Computed properties of InB5N3P3 (P-6m2)

InB5N3P3 was built from AlB5N3P3 (P-6m2; itself made from BN by substitution) by replacing Al by In.

We optimised the atoms and lattice with plane-wave rev-vdW-DF2 in VASP, keeping the symmetry.

Computing times, on virtual CPUs of a shared server
Method | k-points | One run
rev-vdW-DF2 (VASP) | 12×12×2 | 2.9 min on 2 CPUs
One run is the wall time to compute the 12-atom cell from scratch, at fixed geometry with those k-points, plus any analysis of its bands, orbitals and charges, which differs between methods.

A machine-learned potential finds that this structure, once disturbed, distorts and gains at least 502 meV per atom. The density of states is a broadened average over interpolated bands, and can be 20% or more from the value at the Fermi level itself. The orbitals' densities at the program's own Fermi level add up to more than the rev-vdW-DF2 density of states. Two such values in three are over 10% too low, and some by half. The formation energy's elemental references include orthorhombic P.

The crystal is hexagonal (P-6m2). Its primitive cell in JSON:
{"lattice_angstrom": [[3.1381, 0.0, 0.0], [-1.569, 2.7176, 0.0], [0.0, 0.0, 19.8714]], "species": ["B", "B", "B", "B", "B", "N", "N", "N", "In", "P", "P", "P"], "fractional": [[0.6667, 0.3333, 0.0], [0.0, 0.0, 0.1612], [0.6667, 0.3333, 0.3235], [0.6667, 0.3333, 0.6765], [0.0, 0.0, 0.8388], [0.3333, 0.6667, 0.1614], [0.3333, 0.6667, 0.5], [0.3333, 0.6667, 0.8386], [0.0, 0.0, 0.5], [0.0, 0.0, 0.0], [0.0, 0.0, 0.3211], [0.0, 0.0, 0.6789]]}

Formation energy (eV/atom): rev-vdW-DF2 gives 0.501
Volume per atom (Å³): rev-vdW-DF2 gives 14.12
Density of states within 0.4 eV of E_F (states/eV per atom): rev-vdW-DF2 gives 0.07

It has no band gap in rev-vdW-DF2, and the states at the Fermi level are mainly B p and N p. The tight-binding model GFN1-xTB has no result, as it relaxes the crystal to another structure.

In rev-vdW-DF2 it is unstable against its elements.